Relaxed structures: ZrTiO4

In ZrTiO4, one Ti atom in 4 was replaced by Al, V or Nb. All runs used one cell of 24 atoms, in which the atoms and the lattice relaxed.

ZrTiO4 (Pmn21), relaxed in PBE (Quantum ESPRESSO):
{"group": "Pmn2_1", "cell": {"a": 3.933, "b": 6.281, "c": 9.355}, "sites": [["O", "2a", 0, 0.0067, 0.7575], ["O", "2a", 0, 0.2523, 0.0762], ["O", "2a", 0, 0.4844, 0.7541], ["O", "2a", 0, 0.7522, 0.4111], ["Ti", "2a", 0, 0.2474, 0.8629], ["Zr", "2a", 0, 0.7475, 0.6381]]}

Al substituting for Ti in ZrTiO4 (Pmn21), 1 in 4, spin-polarized, relaxed in PBE (Quantum ESPRESSO):
24
Lattice="-3.9299 6.3028 -0.0015 -3.9299 -6.3028 0.0015 3.9299 -0.0021 9.2103" pbc="T T T"
O -3.93 1.574 0.63
O -3.93 -4.725 0.681
Zr -5.879 1.586 1.254
Zr -1.981 1.586 1.254
O -1.926 -3.066 2.333
O -2.004 3.237 2.332
O -5.857 -0.044 2.362
O -2.003 -0.044 2.362
Ti -1.965 -1.565 3.342
Ti -1.965 4.738 3.34
O -3.93 -1.633 3.779
O 0 -1.5 3.78
O -1.965 -1.591 5.333
O -1.965 4.712 5.332
Zr -3.93 -1.653 5.923
Zr 0 -1.522 5.923
O 0 -3.224 6.938
O -3.93 0.034 6.958
O 0 0.033 7.094
O 0 3.08 7.079
Ti 0 -4.739 7.905
Al 0 1.561 7.984
O -1.962 1.568 8.303
O 1.962 1.568 8.303

V substituting for Ti in ZrTiO4 (Pmn21), 1 in 4, spin-polarized, relaxed in PBE (Quantum ESPRESSO):
24
Lattice="-3.9459 6.3089 0.0013 -3.9459 -6.3089 -0.0013 3.9459 0.002 9.2219" pbc="T T T"
O -3.946 -4.728 0.703
O -3.946 1.577 0.667
Zr -5.923 1.589 1.255
Zr -1.969 1.589 1.255
O -1.951 -3.061 2.332
O -1.995 3.248 2.333
O -5.897 -0.052 2.362
O -1.995 -0.052 2.362
Ti -1.974 -1.566 3.34
Ti -1.972 4.743 3.341
O -3.946 -1.607 3.791
O 0 -1.541 3.791
O -1.973 -1.577 5.334
O -1.973 4.732 5.335
Zr -3.946 -1.612 5.906
Zr 0 -1.564 5.901
O 0 -3.244 6.908
O -3.946 0.05 6.947
O 0 0.039 7.099
O 0 3.081 7.073
Ti 0 -4.74 7.922
V 0 1.563 7.969
O -1.991 1.578 8.369
O 1.991 1.578 8.369

Nb substituting for Ti in ZrTiO4 (Pmn21), 1 in 4, spin-polarized, relaxed in PBE (Quantum ESPRESSO):
24
Lattice="-3.9632 6.3071 0 -3.9632 -6.3071 0 3.9632 0 9.4048" pbc="T T T"
O -3.963 -4.728 0.717
O -3.963 1.579 0.749
Zr -5.969 1.583 1.343
Zr -1.957 1.583 1.343
O -2.013 -3.085 2.415
O -5.977 -0.045 2.431
O -1.95 -0.045 2.431
O -1.95 3.222 2.415
Ti -1.981 -1.57 3.429
Ti -1.982 4.737 3.429
O 0 -1.626 3.856
O -3.963 -1.52 3.856
O -1.982 -1.581 5.416
O -1.982 4.726 5.416
Zr 0 -1.642 5.955
Zr -3.963 -1.524 5.955
O 0 -3.25 7.08
O 0 0.039 7.063
O -3.963 0.075 7.092
O 0 3.093 7.05
Ti 0 -4.737 8.134
Nb 0 1.571 8.12
O -1.965 1.573 8.582
O 1.965 1.573 8.582
